Relaxed structures: KNa2BiBr6

One point defect at a time was put into KNa2BiBr6: Na vacancy (site 2 of 2); K interstitial. The perfect cell has 30 atoms. Its lattice was held, and the atoms relaxed.

KNa2BiBr6 (R3), relaxed in r2SCAN:
{"group": "R3", "cell": {"a": 7.566, "c": 20.502}, "sites": [["Bi", "3a", 0, 0, 0.4821], ["Br", "9b", 0.013, 0.338, 0.5545], ["Br", "9b", 0.0219, 0.6204, 0.0599], ["K", "3a", 0, 0, 0.9994], ["Na", "3a", 0, 0, 0.2884], ["Na", "3a", 0, 0, 0.8035]]}

KNa2BiBr6 (R3), relaxed in r2SCAN+D3(BJ)-ATM:
{"group": "R3", "cell": {"a": 7.508, "c": 20.308}, "sites": [["Bi", "3a", 0, 0, 0.4821], ["Br", "9b", 0.0121, 0.3392, 0.5547], ["Br", "9b", 0.0191, 0.6177, 0.0591], ["K", "3a", 0, 0, 0.0002], ["Na", "3a", 0, 0, 0.2887], ["Na", "3a", 0, 0, 0.804]]}

A neutral Na vacancy (site 2 of 2) in KNa2BiBr6 (R3), 30-atom cell, spin-polarized, relaxed in r2SCAN:
29
Lattice="3.7831 6.5525 0 3.7831 -6.5525 0 0 0 -20.5019" pbc="T T T"
K 0 0 -20.49
Br 5.153 -3.898 -19.323
Br 1.614 -2.514 -19.323
Br 4.582 -0.141 -19.323
Na 3.783 2.184 -17.709
Bi 3.783 -2.184 -17.449
Br 2.537 -4.238 -16.039
Br 6.185 -2.237 -16.039
Br 2.628 -0.078 -16.039
K 3.783 2.184 -13.712
Br 4.641 -4.478 -12.355
Br 1.367 -1.78 -12.355
Br 5.341 -0.294 -12.355
Na 3.783 -2.184 -10.781
Bi 0 0 -10.706
Br 2.623 -4.377 -9.093
Br 6.262 -2.093 -9.093
Br 2.465 -0.083 -9.093
Na 3.783 2.184 -7.775
K 3.783 -2.184 -6.848
Br 5.128 0.441 -5.588
Br 1.601 1.892 -5.588
Br 4.621 4.22 -5.588
Na 0 0 -4.026
Bi 3.783 2.184 -3.782
Br 2.442 0.064 -2.286
Br 6.29 2.083 -2.286
Br 2.618 4.406 -2.286
Na 3.783 -2.184 -0.972

A neutral Na vacancy (site 2 of 2) in KNa2BiBr6 (R3), 30-atom cell, spin-polarized, relaxed in PBEsol:
29
Lattice="3.769 6.528 0 3.769 -6.528 0 0 0 -20.3223" pbc="T T T"
K 0 0 -20.252
Br 5.141 -3.862 -19.176
Br 1.623 -2.522 -19.176
Br 4.543 -0.145 -19.176
Na 3.769 2.176 -17.55
Bi 3.769 -2.176 -17.302
Br 2.52 -4.223 -15.899
Br 6.166 -2.234 -15.899
Br 2.62 -0.071 -15.899
K 3.769 2.176 -13.562
Br 4.607 -4.469 -12.263
Br 1.364 -1.756 -12.263
Br 5.335 -0.303 -12.263
Na 3.769 -2.176 -10.699
Bi 0 0 -10.602
Br 2.633 -4.36 -9.009
Br 6.228 -2.068 -9.009
Br 2.446 -0.101 -9.009
Na 3.769 2.176 -7.721
K 3.769 -2.176 -6.764
Br 5.105 0.448 -5.548
Br 1.605 1.882 -5.548
Br 4.597 4.197 -5.548
Na 0 0 -3.994
Bi 3.769 2.176 -3.737
Br 2.414 0.093 -2.249
Br 6.25 2.044 -2.249
Br 2.643 4.391 -2.249
Na 3.769 -2.176 -0.99

A neutral Na vacancy (site 2 of 2) in KNa2BiBr6 (R3), 30-atom cell, spin-polarized, relaxed in r2SCAN+D3(BJ)-ATM:
29
Lattice="3.7542 6.5025 0 3.7542 -6.5025 0 0 0 -20.3082" pbc="T T T"
K 0 0 -20.254
Br 5.138 -3.863 -19.126
Br 1.594 -2.518 -19.126
Br 4.531 -0.121 -19.126
Na 3.754 2.168 -17.493
Bi 3.754 -2.168 -17.252
Br 2.545 -4.255 -15.858
Br 6.167 -2.171 -15.858
Br 2.551 -0.076 -15.858
K 3.754 2.168 -13.579
Br 4.582 -4.425 -12.298
Br 1.386 -1.755 -12.298
Br 5.295 -0.322 -12.298
Na 3.754 -2.168 -10.693
Bi 0 0 -10.644
Br 2.589 -4.342 -9.029
Br 6.22 -2.089 -9.029
Br 2.454 -0.071 -9.029
Na 3.754 2.168 -7.7
K 3.754 -2.168 -6.793
Br 5.106 0.433 -5.552
Br 1.576 1.864 -5.552
Br 4.58 4.205 -5.552
Na 0 0 -3.974
Bi 3.754 2.168 -3.743
Br 2.421 0.055 -2.248
Br 6.251 2.07 -2.248
Br 2.591 4.378 -2.248
Na 3.754 -2.168 -0.936

A neutral K interstitial in KNa2BiBr6 (R3), 30-atom cell, spin-polarized, relaxed in r2SCAN:
31
Lattice="3.7831 6.5525 0 3.7831 -6.5525 0 0 0 -20.5019" pbc="T T T"
Br 5.228 -3.875 -19.504
Br 1.596 -2.591 -19.504
Br 4.524 -0.087 -19.504
Bi 3.783 -2.184 -17.779
Na 3.783 2.184 -17.752
Br 2.548 -4.37 -16.189
Br 6.294 -2.161 -16.189
Br 2.508 -0.021 -16.189
K 3.783 -2.184 -14.141
Na 0 0 -14.03
K 3.783 2.184 -13.684
Br 4.768 -4.485 -12.319
Br 1.298 -1.887 -12.319
Br 5.283 -0.18 -12.319
Na 3.783 -2.184 -10.833
Bi 0 0 -9.685
Br 2.438 -4.109 -9.114
Br 6.122 -2.387 -9.114
Br 2.789 -0.057 -9.114
Na 3.783 2.184 -7.67
K 3.783 -2.184 -6.815
Br 5.152 0.448 -5.606
Br 1.595 1.867 -5.606
Br 4.602 4.238 -5.606
Na 0 0 -4.055
Bi 3.783 2.184 -3.814
Br 2.419 0.069 -2.333
Br 6.297 2.06 -2.333
Br 2.634 4.423 -2.333
Na 3.783 -2.184 -1.158
K 0 0 -0.021

A neutral K interstitial in KNa2BiBr6 (R3), 30-atom cell, spin-polarized, relaxed in PBEsol:
31
Lattice="3.769 6.528 0 3.769 -6.528 0 0 0 -20.3223" pbc="T T T"
K 0 0 -20.298
Br 5.218 -3.846 -19.347
Br 1.598 -2.596 -19.347
Br 4.491 -0.086 -19.347
Bi 3.769 -2.176 -17.629
Na 3.769 2.176 -17.586
Br 2.536 -4.337 -16.035
Br 6.257 -2.164 -16.035
Br 2.514 -0.028 -16.035
K 3.769 -2.176 -14.008
Na 0 0 -13.978
K 3.769 2.176 -13.442
Br 4.707 -4.492 -12.201
Br 1.294 -1.831 -12.201
Br 5.305 -0.205 -12.201
Na 3.769 -2.176 -10.719
Bi 0 0 -9.698
Br 2.423 -4.108 -9.065
Br 6.116 -2.376 -9.065
Br 2.769 -0.044 -9.065
Na 3.769 2.176 -7.597
K 3.769 -2.176 -6.789
Br 5.115 0.438 -5.555
Br 1.59 1.879 -5.555
Br 4.601 4.211 -5.555
Na 0 0 -4.028
Bi 3.769 2.176 -3.765
Br 2.386 0.105 -2.28
Br 6.254 2.014 -2.28
Br 2.667 4.409 -2.28
Na 3.769 -2.176 -1.194

A neutral K interstitial in KNa2BiBr6 (R3), 30-atom cell, spin-polarized, relaxed in r2SCAN+D3(BJ)-ATM:
31
Lattice="3.7542 6.5025 0 3.7542 -6.5025 0 0 0 -20.3082" pbc="T T T"
K 0 0 -20.293
Br 5.209 -3.841 -19.33
Br 1.577 -2.591 -19.33
Br 4.476 -0.07 -19.33
Bi 3.754 -2.168 -17.61
Na 3.754 2.168 -17.571
Br 2.537 -4.372 -16.036
Br 6.272 -2.12 -16.036
Br 2.454 -0.011 -16.036
K 3.754 -2.168 -14.007
Na 0 0 -13.921
K 3.754 2.168 -13.579
Br 4.745 -4.457 -12.197
Br 1.276 -1.881 -12.197
Br 5.242 -0.165 -12.197
Na 3.754 -2.168 -10.733
Bi 0 0 -9.586
Br 2.404 -4.065 -9.034
Br 6.073 -2.388 -9.034
Br 2.786 -0.049 -9.034
Na 3.754 2.168 -7.591
K 3.754 -2.168 -6.754
Br 5.13 0.439 -5.566
Br 1.569 1.841 -5.566
Br 4.564 4.223 -5.566
Na 0 0 -4.005
Bi 3.754 2.168 -3.78
Br 2.392 0.065 -2.294
Br 6.256 2.039 -2.294
Br 2.615 4.398 -2.294
Na 3.754 -2.168 -1.151
